Relaxed structures: Sc2Y2AlN5

Biaxial strain was applied to Sc2Y2AlN5 in the (0001) plane. Positive strain is tensile. The atoms and the rest of the lattice relaxed, so that the only stress is the imposed one.

Sc2Y2AlN5 (R3m), +0.75% biaxial strain in the (0001) plane, relaxed in PBEsol (VASP):
{"group": "R3m", "cell": {"a": 3.256, "c": 39.139}, "sites": [["Al", "3a", 0, 0, 0.2014], ["N", "3a", 0, 0, 0.1004], ["N", "3a", 0, 0, 0.295], ["N", "3a", 0, 0, 0.5067], ["N", "3a", 0, 0, 0.7017], ["N", "3a", 0, 0, 0.8968], ["Sc", "3a", 0, 0, 0.4008], ["Sc", "3a", 0, 0, 0.5954], ["Y", "3a", 0, 0, 0.8036], ["Y", "3a", 0, 0, 0.9982]]}

Sc2Y2AlN5 (R3m), +1.5% biaxial strain in the (0001) plane, relaxed in PBEsol (VASP):
{"group": "R3m", "cell": {"a": 3.28, "c": 38.998}, "sites": [["Al", "3a", 0, 0, 0.2014], ["N", "3a", 0, 0, 0.1004], ["N", "3a", 0, 0, 0.2951], ["N", "3a", 0, 0, 0.5066], ["N", "3a", 0, 0, 0.7017], ["N", "3a", 0, 0, 0.8968], ["Sc", "3a", 0, 0, 0.4008], ["Sc", "3a", 0, 0, 0.5954], ["Y", "3a", 0, 0, 0.8036], ["Y", "3a", 0, 0, 0.9981]]}

Sc2Y2AlN5 (R3m), +2.25% biaxial strain in the (0001) plane, relaxed in PBEsol (VASP):
{"group": "R3m", "cell": {"a": 3.304, "c": 38.856}, "sites": [["Al", "3a", 0, 0, 0.7986], ["N", "3a", 0, 0, 0.1031], ["N", "3a", 0, 0, 0.2983], ["N", "3a", 0, 0, 0.4934], ["N", "3a", 0, 0, 0.7049], ["N", "3a", 0, 0, 0.8995], ["Sc", "3a", 0, 0, 0.4047], ["Sc", "3a", 0, 0, 0.5992], ["Y", "3a", 0, 0, 0.0019], ["Y", "3a", 0, 0, 0.1964]]}

Sc2Y2AlN5 (R3m), +2.25% biaxial strain in the (0001) plane, other dimensions held, relaxed in PBEsol (VASP):
{"group": "R3m", "cell": {"a": 3.304, "c": 39.279}, "sites": [["Al", "3a", 0, 0, 0.7986], ["N", "3a", 0, 0, 0.1031], ["N", "3a", 0, 0, 0.2983], ["N", "3a", 0, 0, 0.4935], ["N", "3a", 0, 0, 0.7048], ["N", "3a", 0, 0, 0.8996], ["Sc", "3a", 0, 0, 0.4046], ["Sc", "3a", 0, 0, 0.5992], ["Y", "3a", 0, 0, 0.0018], ["Y", "3a", 0, 0, 0.1965]]}
